Relaxed structures: ScAlN2

One point defect at a time was put into ScAlN2: N vacancy (site 1 of 2); N vacancy (site 2 of 2); Al vacancy. The perfect cell has 32 atoms. Its lattice was held, and the atoms relaxed.

A neutral N vacancy (site 1 of 2) in ScAlN2 (Pna21), 32-atom cell, spin-polarized, relaxed in r2SCAN:
31
Lattice="0 4.9857 -5.757 0 4.9857 5.757 6.7571 4.9857 0" pbc="T T T"
N 5.784 10.335 -3.464
Sc 5.88 7.637 -3.389
Al 2.524 7.527 -3.332
N 2.638 5.634 -3.21
Al 4.226 9.908 -2.447
N 0.964 2.903 -2.322
Sc 0.832 5.046 -2.329
N 0.951 7.939 -2.305
N 4.353 5.492 -0.6
Sc 4.27 7.645 -0.559
N 4.314 10.328 -0.576
Sc 4.214 12.509 -0.529
Al 0.846 2.502 -0.437
Al 0.858 7.488 -0.435
N 0.736 5.602 -0.346
N 6.011 13.075 0.336
Al 5.896 4.987 0.407
N 6.038 8.089 0.415
N 2.43 2.948 0.548
Sc 2.568 5.111 0.511
Sc 2.522 10.048 0.549
Al 5.912 9.976 0.459
N 2.442 7.908 0.571
N 5.777 10.471 2.308
Al 2.54 7.47 2.438
Sc 5.911 7.524 2.373
N 2.652 5.579 2.526
N 4.116 8.098 3.241
Al 4.229 9.983 3.314
Sc 0.82 5.115 3.4
N 0.737 5.604 5.407

A neutral N vacancy (site 1 of 2) in ScAlN2 (Pna21), 32-atom cell, spin-polarized, relaxed in PBEsol:
31
Lattice="0 4.7882 -5.8041 0 4.7882 5.8041 6.8497 4.7882 0" pbc="T T T"
N 5.87 9.897 -3.476
Al 2.58 7.288 -3.352
Sc 5.962 7.377 -3.422
N 2.69 5.381 -3.235
Al 4.279 9.57 -2.468
N 0.953 2.762 -2.36
Sc 0.858 4.924 -2.361
N 0.96 7.575 -2.332
N 4.401 5.215 -0.594
N 4.368 9.897 -0.578
Sc 4.32 7.373 -0.538
Sc 4.281 12.082 -0.524
Al 0.854 2.44 -0.447
N 0.759 5.321 -0.356
Al 0.883 7.226 -0.437
Al 5.976 4.817 0.42
N 6.1 7.716 0.405
N 6.104 12.493 0.355
N 2.466 2.781 0.542
Sc 2.593 4.948 0.513
Al 5.987 9.621 0.453
N 2.492 7.561 0.57
Sc 2.562 9.726 0.552
N 5.865 10.006 2.338
Sc 5.989 7.285 2.393
N 2.663 5.29 2.541
Al 2.559 7.198 2.456
N 4.17 7.705 3.266
Al 4.291 9.594 3.341
Sc 0.826 4.954 3.431
N 0.752 5.327 5.449

A neutral N vacancy (site 2 of 2) in ScAlN2 (Pna21), 32-atom cell, spin-polarized, relaxed in r2SCAN:
31
Lattice="0 4.9857 -5.757 0 4.9857 5.757 6.7571 4.9857 0" pbc="T T T"
Al 2.512 7.522 -3.376
Sc 5.889 7.522 -3.367
N 5.826 10.471 -3.43
N 2.615 5.637 -3.207
N 4.083 8.113 -2.525
Al 4.249 10 -2.444
N 0.948 2.896 -2.316
Sc 0.833 5.037 -2.336
N 4.326 5.416 -0.562
N 4.348 10.406 -0.572
Sc 4.272 12.556 -0.57
Al 0.853 2.467 -0.45
Sc 4.188 7.574 -0.528
Al 0.807 7.507 -0.374
N 0.739 5.615 -0.349
N 6.016 8.078 0.322
Al 5.911 9.959 0.43
N 2.474 2.87 0.484
Sc 2.531 5.033 0.538
Al 5.903 5.005 0.463
Sc 2.547 10.105 0.534
N 5.997 13.089 0.454
N 2.408 7.949 0.57
Sc 5.955 7.632 2.35
N 5.811 10.354 2.317
Al 2.528 7.484 2.426
N 2.666 5.614 2.514
N 4.115 8.105 3.189
Al 4.218 9.977 3.326
Sc 0.868 5.072 3.399
N 0.736 5.576 5.406

A neutral N vacancy (site 2 of 2) in ScAlN2 (Pna21), 32-atom cell, spin-polarized, relaxed in PBEsol:
31
Lattice="0 4.7882 -5.8041 0 4.7882 5.8041 6.8497 4.7882 0" pbc="T T T"
Al 2.524 7.268 -3.387
Sc 5.961 7.288 -3.403
N 5.918 9.997 -3.444
N 2.64 5.359 -3.238
N 4.144 7.727 -2.539
Al 4.309 9.629 -2.46
Sc 0.853 4.855 -2.362
N 0.955 2.716 -2.338
N 4.379 5.164 -0.561
N 4.394 9.956 -0.567
Sc 4.324 12.121 -0.567
Sc 4.26 7.33 -0.528
Al 0.869 2.402 -0.432
N 0.751 5.347 -0.375
Al 0.828 7.258 -0.405
N 6.093 7.705 0.347
Al 5.99 9.606 0.434
N 6.074 12.514 0.44
N 2.511 2.735 0.494
Al 5.979 4.838 0.464
Sc 2.561 4.907 0.525
Sc 2.582 9.752 0.538
N 2.457 7.579 0.561
N 5.901 9.925 2.342
Al 2.567 7.213 2.442
Sc 6.027 7.369 2.378
N 2.696 5.324 2.528
N 4.182 7.732 3.217
Al 4.28 9.624 3.348
Sc 0.873 4.973 3.425
N 0.757 5.295 5.457

A neutral Al vacancy in ScAlN2 (Pna21), 32-atom cell, spin-polarized, relaxed in r2SCAN:
31
Lattice="0 4.9857 -5.757 0 4.9857 5.757 6.7571 4.9857 0" pbc="T T T"
N 6.034 10.301 -3.611
Sc 5.943 7.704 -3.457
Al 2.482 7.495 -3.337
N 2.632 5.617 -3.187
N 4.102 7.996 -2.562
N 0.971 2.947 -2.284
Sc 0.873 5.069 -2.273
N 0.917 7.888 -2.318
N 4.325 5.549 -0.601
Sc 4.196 12.376 -0.594
Sc 4.213 7.772 -0.508
Al 0.85 2.496 -0.434
Al 0.843 7.473 -0.439
N 0.775 5.594 -0.29
N 4.306 10.268 -0.32
N 5.957 13.048 0.246
Al 5.855 4.957 0.295
N 6.064 8.09 0.414
N 2.445 2.885 0.543
Sc 2.622 5.052 0.513
Al 5.972 9.96 0.529
N 2.373 7.946 0.595
Sc 2.457 10.069 0.588
N 5.807 10.505 2.336
Sc 5.891 7.459 2.351
N 2.552 5.642 2.477
Al 2.537 7.53 2.454
N 4.13 8.125 3.221
Al 4.247 10.024 3.322
Sc 0.806 5.062 3.401
N 0.704 5.6 5.371

A neutral Al vacancy in ScAlN2 (Pna21), 32-atom cell, spin-polarized, relaxed in PBEsol (doubtful):
31
Lattice="0 4.7882 -5.8041 0 4.7882 5.8041 6.8497 4.7882 0" pbc="T T T"
N 6.173 9.821 -3.618
Sc 6.031 7.502 -3.483
Al 2.501 7.401 -3.378
N 2.723 5.467 -3.18
N 4.162 7.654 -2.593
N 1.001 2.752 -2.325
Sc 0.933 4.929 -2.325
N 0.899 7.553 -2.342
N 4.402 5.299 -0.607
Sc 4.248 11.904 -0.591
Al 0.847 7.212 -0.45
Sc 4.273 7.557 -0.511
Al 0.865 2.453 -0.435
N 0.747 5.313 -0.338
N 4.312 9.817 -0.268
Al 5.948 4.802 0.323
N 6.031 12.472 0.258
N 6.124 7.72 0.422
N 2.479 2.761 0.52
Sc 2.629 4.946 0.472
Al 6.013 9.62 0.54
N 2.423 7.55 0.597
Sc 2.494 9.726 0.639
Sc 5.962 7.155 2.381
N 5.889 10.079 2.377
N 2.559 5.202 2.458
Al 2.587 7.115 2.472
N 4.172 7.735 3.239
Sc 0.81 4.949 3.429
Al 4.324 9.65 3.351
N 0.738 5.335 5.428
